Relaxed structures: PbCdI4

One point defect at a time was put into PbCdI4: I vacancy (site 1 of 4); Cd-on-Pb antisite. The perfect cell has 24 atoms. Its lattice was held, and the atoms relaxed.

A neutral I vacancy (site 1 of 4) in PbCdI4 (P3m1), 24-atom cell, spin-polarized, relaxed in PBE+D3(BJ) (Quantum ESPRESSO):
{"group": "P3m1", "cell": {"a": 8.733, "c": 13.931}, "sites": [["Cd", "1a", 0, 0, 0.5023], ["Cd", "3d", 0.5002, 0.0005, 0.4977], ["I", "1b", "1/3", "2/3", 0.6172], ["I", "1c", "2/3", "1/3", 0.3776], ["I", "1c", "2/3", "1/3", 0.8778], ["I", "3d", 0.001, 0.5005, 0.1402], ["I", "3d", 0.1652, 0.3303, 0.3781], ["I", "3d", 0.1663, 0.3327, 0.8543], ["I", "3d", 0.336, 0.168, 0.6197], ["Pb", "1b", "1/3", "2/3", 0.9985], ["Pb", "3d", 0.3034, 0.1517, 0.0046]]}

A neutral Cd-on-Pb antisite in PbCdI4 (P3m1), 24-atom cell, relaxed in PBE+D3(BJ) (Quantum ESPRESSO):
{"group": "P3m1", "cell": {"a": 8.733, "c": 13.931}, "sites": [["Cd", "1a", 0, 0, 0.5003], ["Cd", "1b", "1/3", "2/3", 0.9994], ["Cd", "3d", 0.5001, 0.0003, 0.5002], ["I", "1a", 0, 0, 0.1433], ["I", "1b", "1/3", "2/3", 0.6202], ["I", "1c", "2/3", "1/3", 0.3784], ["I", "1c", "2/3", "1/3", 0.8569], ["I", "3d", 0.0194, 0.5097, 0.1348], ["I", "3d", 0.1667, 0.3334, 0.38], ["I", "3d", 0.1761, 0.3522, 0.8647], ["I", "3d", 0.3332, 0.1666, 0.6208], ["Pb", "3d", 0.3333, 0.1666, 0]]}
